Bi2SSeI2 (Pm)

The starting structure is a calculated one from the Open Quantum Materials Database.

The geometry is from HSE06+D3 (VASP, 450 eV cutoff) under symmetry constraints. Single-point runs followed with r2SCAN+rVV10 (VASP) and TASK (VASP). Values from r2SCAN+D3(BJ) (our DFT code) follow a separate relaxation.

Computing times, on virtual CPUs of a shared AMD EPYC server
Method | k-points | One run
HSE06+D3 (VASP) | 3×4×2 | not given
r2SCAN+D3(BJ) (our DFT code) | 4×6×3 | 53 s on 1 CPU
r2SCAN+rVV10 (VASP) | 4×6×3 | not given
TASK (VASP) | 4×6×3 | not given
HSEsol (VASP) | 3×4×2 | not given
One run is the wall time to compute the 6-atom cell from scratch, at fixed geometry with those k-points, plus any analysis of its bands, orbitals and charges, which differs between methods. Semilocal runs correct the energies, forces and stresses of HSE06+D3 (VASP) and HSEsol (VASP) for a coarse k-mesh, and a single run's time leaves them out.

Spin-orbit coupling is left out of the properties listed below, though the crystal holds Bi and I. The formation energy's elemental references include the I2 molecule and the S8 molecule. HSE06+D3 (VASP): In tests on layered crystals, this functional mostly had a layer's own lattice within 1%, but put the layers 2 to 3% too far apart. TASK is a meta-GGA for band gaps, whose exchange depends strongly on the kinetic energy density, with LDA correlation. The HSE06+D3 k-mesh is coarse, which can put its gap about 0.05 eV off.

data_Bi2SSeI2
_symmetry_space_group_name_H-M 'Pm'
_symmetry_Int_Tables_number 6
_cell_length_a 6.909
_cell_length_b 4.2
_cell_length_c 7.493
_cell_angle_alpha 90
_cell_angle_beta 93.12
_cell_angle_gamma 90
loop_
_atom_site_label
_atom_site_fract_x
_atom_site_fract_y
_atom_site_fract_z
S1 0.2013 0.5 0.859
Se1 0.7522 0 0.6978
I1 0.2696 0 0.3885
I2 0.716 0.5 0.1702
Bi1 0.0042 0 0.9975
Bi2 0.9788 0.5 0.5611

Property | HSE06+D3 | r2SCAN+D3(BJ) | r2SCAN+rVV10 | TASK
Band gap (eV) | 2.03 | 1.69 | 1.68 | 2.41
Formation energy (eV/atom) | n/a | −0.619 | n/a | n/a
Volume per atom (Å³) | 36.18 | 35.52 | n/a | n/a
Harmonic-mean electron mass (m_e) | 0.283 | 0.283 | 0.287 | 0.364
Harmonic-mean hole mass (m_e) | 1.37 | 1.73 | 1.47 | 1.57

In HSE06+D3 the gap is indirect. The machine-learned potential PET-OMAD-S+D3(BJ) has no result, as it relaxes the crystal to another structure.

At 0 K, rVV10 in our DFT code finds no imaginary vibration at the zone centre.